Relaxed structures: Ni5Cu7

Biaxial strain was applied to Ni5Cu7 in the (0001) plane. Positive strain is tensile. The atoms and the rest of the lattice relaxed, so that the only stress is the imposed one.

Ni5Cu7 (P3m1), -2.4% biaxial strain in the (0001) plane, spin-polarized, relaxed in PBEsol (VASP):
{"group": "P3m1", "cell": {"a": 2.424, "c": 24.894}, "sites": [["Cu", "1a", 0, 0, 0.165], ["Cu", "1a", 0, 0, 0.335], ["Cu", "1a", 0, 0, 0.667], ["Cu", "1a", 0, 0, 0.9991], ["Cu", "1b", "1/3", "2/3", 0.752], ["Cu", "1c", "2/3", "1/3", 0.25], ["Cu", "1c", "2/3", "1/3", 0.582], ["Ni", "1a", 0, 0, 0.4988], ["Ni", "1a", 0, 0, 0.8352], ["Ni", "1b", "1/3", "2/3", 0.0821], ["Ni", "1b", "1/3", "2/3", 0.4181], ["Ni", "1c", "2/3", "1/3", 0.9158]]}

Ni5Cu7 (P3m1), -1.2% biaxial strain in the (0001) plane, spin-polarized, relaxed in PBEsol (VASP):
{"group": "P3m1", "cell": {"a": 2.453, "c": 24.698}, "sites": [["Cu", "1a", 0, 0, 0.1651], ["Cu", "1a", 0, 0, 0.3351], ["Cu", "1a", 0, 0, 0.6669], ["Cu", "1a", 0, 0, 0.9991], ["Cu", "1b", "1/3", "2/3", 0.7519], ["Cu", "1c", "2/3", "1/3", 0.25], ["Cu", "1c", "2/3", "1/3", 0.5819], ["Ni", "1a", 0, 0, 0.499], ["Ni", "1a", 0, 0, 0.8352], ["Ni", "1b", "1/3", "2/3", 0.0822], ["Ni", "1b", "1/3", "2/3", 0.418], ["Ni", "1c", "2/3", "1/3", 0.9157]]}

Ni5Cu7 (P3m1), +1.2% biaxial strain in the (0001) plane, spin-polarized, relaxed in PBEsol (VASP):
{"group": "P3m1", "cell": {"a": 2.513, "c": 24.315}, "sites": [["Cu", "1a", 0, 0, 0.165], ["Cu", "1a", 0, 0, 0.3349], ["Cu", "1a", 0, 0, 0.667], ["Cu", "1a", 0, 0, 0.9991], ["Cu", "1b", "1/3", "2/3", 0.752], ["Cu", "1c", "2/3", "1/3", 0.25], ["Cu", "1c", "2/3", "1/3", 0.582], ["Ni", "1a", 0, 0, 0.4986], ["Ni", "1a", 0, 0, 0.8353], ["Ni", "1b", "1/3", "2/3", 0.0822], ["Ni", "1b", "1/3", "2/3", 0.4182], ["Ni", "1c", "2/3", "1/3", 0.9156]]}

Ni5Cu7 (P3m1), +2.4% biaxial strain in the (0001) plane, spin-polarized, relaxed in PBEsol (VASP):
{"group": "P3m1", "cell": {"a": 2.543, "c": 24.123}, "sites": [["Cu", "1a", 0, 0, 0.165], ["Cu", "1a", 0, 0, 0.335], ["Cu", "1a", 0, 0, 0.667], ["Cu", "1a", 0, 0, 0.9991], ["Cu", "1b", "1/3", "2/3", 0.752], ["Cu", "1c", "2/3", "1/3", 0.25], ["Cu", "1c", "2/3", "1/3", 0.582], ["Ni", "1a", 0, 0, 0.4986], ["Ni", "1a", 0, 0, 0.8354], ["Ni", "1b", "1/3", "2/3", 0.0822], ["Ni", "1b", "1/3", "2/3", 0.4183], ["Ni", "1c", "2/3", "1/3", 0.9156]]}

Ni5Cu7 (P3m1), +2.4% biaxial strain in the (0001) plane, other dimensions held, spin-polarized, relaxed in PBEsol (VASP):
{"group": "P3m1", "cell": {"a": 2.543, "c": 24.505}, "sites": [["Cu", "1a", 0, 0, 0.1649], ["Cu", "1a", 0, 0, 0.3351], ["Cu", "1a", 0, 0, 0.667], ["Cu", "1a", 0, 0, 0.9991], ["Cu", "1b", "1/3", "2/3", 0.7522], ["Cu", "1c", "2/3", "1/3", 0.2499], ["Cu", "1c", "2/3", "1/3", 0.5818], ["Ni", "1a", 0, 0, 0.4985], ["Ni", "1a", 0, 0, 0.8356], ["Ni", "1b", "1/3", "2/3", 0.0821], ["Ni", "1b", "1/3", "2/3", 0.4184], ["Ni", "1c", "2/3", "1/3", 0.9156]]}
